Crystal record: SbAlPAs (P-4m2)

This crystal was derived from InAlPAs (P-4m2; itself made from InP by substitution) by replacing In by Tl, then replacing Tl by Sb.

The geometry is from r2SCAN (our DFT code, 500 eV cutoff) under symmetry constraints. Values from PBEsol (our DFT code), the machine-learned potential PET-MAD-S 1.6 and rMS-RPBEl (VASP) follow a separate relaxation.

Computing times, on virtual CPUs of a shared AMD EPYC server
Method | k-points | One run
r2SCAN (our DFT code) | 9×9×3 | 74 s on 1 CPU
PBEsol (our DFT code) | 9×9×3 | 43 s on 1 CPU
SCAN (VASP) | 9×9×3 | not given
rMS-RPBEl (VASP) | 9×9×3 | not given
MN12-SX (VASP) | 5×5×2 | not given
HSE06 (our DFT code) | 9×9×3 | 53 s on 6 CPUs
PET-MAD-S 1.6 | n/a | under 1 s on 1 CPU
One run is the wall time to compute the 8-atom cell from scratch, at fixed geometry with those k-points, plus any analysis of its bands, orbitals and charges, which differs between methods.

A machine-learned potential finds that this structure, once disturbed, distorts and gains at least 145 meV per atom. The formation energy's elemental references include orthorhombic P. rMS-RPBEl is a regularised meta-GGA “made simple”, meant for molecules on metals.

The crystal is tetragonal (P-4m2). Its primitive cell in extended XYZ format, in Å:
8
Lattice="4.0607 0 0 0 4.0607 0 0 0 12.7332" pbc="T T T"
Al 0 0 9.669
Al 0 0 3.065
P 0 2.03 1.807
P 2.03 0 10.926
As 2.03 0 4.443
As 0 2.03 8.29
Sb 2.03 2.03 0
Sb 2.03 2.03 6.367

Al has 2 As at 2.45 and 2 P at 2.39 Å.

At 0 K, r2SCAN finds it unstable, with imaginary vibration at the zone centre (down to 94i cm⁻¹).

Property | Method and value
Formation energy (eV/atom) | r2SCAN gives 0.007, PBEsol gives 0.073, PET-MAD-S 1.6 gives 0.033, rMS-RPBEl gives 0.049
Volume per atom (Å³) | r2SCAN gives 26.25, PBEsol gives 25.83, PET-MAD-S 1.6 gives 26.10, rMS-RPBEl gives 26.64
Highest TO phonon at Γ (cm⁻¹) | r2SCAN gives 385, PBEsol gives 390, PET-MAD-S 1.6 gives 382

It has no band gap in r2SCAN. It has none in HSE06 either.